Li2MgTiO4 (Pmm2)

This crystal was built from Na2MgTiO4 (Pmm2; itself made from LiMnO2 by substitution) by replacing Na by Li.

The geometry is from PBEsol (Quantum ESPRESSO, 50 Ry cutoff) under symmetry constraints. Single-point runs followed with MS2 (VASP). Values from the machine-learned potential SevenNet-l3i5 follow a separate relaxation.

Computing times, on virtual CPUs of a shared server
Method | k-points | One run
PBEsol (Quantum ESPRESSO) | 8×6×4 | 91 s on 2 CPUs
MS2 (VASP) | 8×6×4 | not given
SevenNet-l3i5 | n/a | under 1 s on 1 CPU
One run is the wall time to compute the 8-atom cell from scratch, at fixed geometry with those k-points, plus any analysis of its bands, orbitals and charges, which differs between methods.

The crystal is orthorhombic (Pmm2). Its primitive cell in extended XYZ format, in Å:
8
Lattice="2.9553 0 0 0 3.913 0 0 0 6.3021" pbc="T T T"
O 1.478 0 2.134
O 0 1.956 0.683
O 1.478 0 5.819
O 0 1.956 3.98
Li 1.478 1.956 2.675
Li 0 0 3.749
Mg 1.478 1.956 5.307
Ti 0 0 0.862

Li has 4 O at 1.97 to 2.19 Å; Mg has 6 O at 1.99 to 2.24 Å; Ti has 6 O at 1.95 to 2.00 Å.

At 0 K, SevenNet-l3i5 finds it unstable, with imaginary vibration at the zone centre (down to 163i cm⁻¹).

Property | Method and value
Band gap (eV) | PBEsol gives 1.63, MS2 gives 1.96
Formation energy (eV/atom) | PBEsol gives −2.662, SevenNet-l3i5 gives −2.578
Volume per atom (Å³) | PBEsol gives 9.11, SevenNet-l3i5 gives 9.50

In PBEsol the gap is indirect; the valence edge is mainly O p; the conduction edge is mainly Ti d.